Relaxed structures: Si3GeSn2

Films of Si3GeSn2 with (010) faces were cut to different thicknesses. Hydrogen caps every broken bond. Indices refer to the conventional cell of the ordered crystal (Cm). The in-plane lattice was held at the bulk's, and all atoms relaxed.

Si3GeSn2 (Cm), relaxed in PBE (GPAW):
{"group": "Cm", "cell": {"a": 13.854, "b": 4.125, "c": 5.916, "beta": 115.15}, "sites": [["Ge", "2a", 0.3472, 0.5, 0.0835], ["Si", "2a", 0.3468, 0, 0.8529], ["Si", "2a", 0.4866, 0, 0.7225], ["Si", "2a", 0.4889, 0.5, 0.5071], ["Sn", "2a", 0.1641, 0.5, 0.1329], ["Sn", "2a", 0.1665, 0, 0.4513]]}

The (010) surface of Si3GeSn2 (Cm), 4.1 Å film, hydrogen-capped, relaxed in PBE (GPAW):
24
Lattice="12.5404 0.0003 0 -0.0138 5.9162 0 0 0 17.6651" pbc="T T F"
H 8.341 2.237 6.297
H 2.039 5.159 6.277
H 4.451 2.422 6.586
H 12.285 2.421 6.674
H 6.012 4.972 6.656
H 10.713 5.024 6.659
Sn 2.058 0.157 7.752
Sn 8.358 1.304 7.759
Ge 4.323 1.519 7.858
Si 12.392 1.528 7.881
Si 6.136 5.855 7.869
Si 10.585 5.909 7.871
Si 12.413 2.897 9.796
Si 4.322 2.951 9.794
Si 6.115 4.486 9.784
Ge 10.586 4.477 9.807
Sn 8.321 3.115 9.913
Sn 2.081 4.262 9.906
H 12.289 2.014 11.009
H 4.45 2.066 11.006
H 6.008 5.379 10.992
H 10.715 5.38 11.079
H 8.316 2.201 11.388
H 2.064 5.195 11.368

The (010) surface of Si3GeSn2 (Cm), 6.2 Å film, hydrogen-capped, relaxed in PBE (GPAW):
30
Lattice="12.5404 0.0003 0 -0.0138 5.9162 0 0 0 19.7271" pbc="T T F"
H 8.325 2.111 6.17
H 2.037 5.28 6.167
H 4.508 2.453 6.644
H 12.244 2.47 6.733
H 5.961 4.924 6.732
H 10.766 4.994 6.692
Sn 2.056 0.187 7.695
Sn 8.356 1.275 7.69
Ge 4.336 1.53 7.899
Si 12.38 1.546 7.916
Si 6.128 5.836 7.92
Si 10.597 5.898 7.886
Si 4.317 2.943 9.864
Si 12.413 2.881 9.864
Sn 8.327 3.084 9.864
Sn 2.077 4.288 9.864
Si 6.122 4.494 9.864
Ge 10.585 4.502 9.864
Ge 4.336 1.53 11.828
Si 12.38 1.546 11.811
Si 6.128 5.836 11.807
Si 10.597 5.898 11.841
Sn 2.056 0.187 12.032
Sn 8.356 1.275 12.037
H 12.244 2.47 12.994
H 5.961 4.924 12.995
H 10.766 4.994 13.035
H 4.508 2.453 13.083
H 8.325 2.111 13.557
H 2.037 5.28 13.56

The (010) surface of Si3GeSn2 (Cm), 8.2 Å film, hydrogen-capped, relaxed in PBE (GPAW):
36
Lattice="12.5404 0.0003 0 -0.0138 5.9162 0 0 0 21.7891" pbc="T T F"
H 8.324 2.011 6.089
H 2.026 5.381 6.082
H 4.538 2.469 6.673
H 10.795 4.976 6.732
H 12.217 2.502 6.792
H 5.942 4.893 6.784
Sn 2.053 0.211 7.65
Sn 8.356 1.252 7.65
Ge 4.345 1.532 7.917
Si 10.605 5.893 7.915
Si 12.372 1.552 7.954
Si 6.122 5.829 7.951
Sn 8.325 3.093 9.796
Sn 2.077 4.281 9.791
Si 4.319 2.938 9.888
Si 12.413 2.874 9.914
Si 6.118 4.5 9.907
Ge 10.586 4.505 9.903
Ge 4.323 1.547 11.886
Si 12.395 1.542 11.883
Si 6.136 5.832 11.875
Si 10.582 5.897 11.901
Sn 2.062 0.135 11.993
Sn 8.354 1.323 11.998
Si 12.399 2.871 13.838
Si 6.095 4.51 13.835
Si 4.342 2.935 13.874
Ge 10.608 4.49 13.872
Sn 8.316 3.169 14.139
Sn 2.079 4.21 14.139
H 12.219 1.935 15.005
H 5.94 5.46 14.997
H 4.531 2.018 15.057
H 10.801 5.427 15.117
H 8.303 2.423 15.707
H 2.047 4.969 15.7
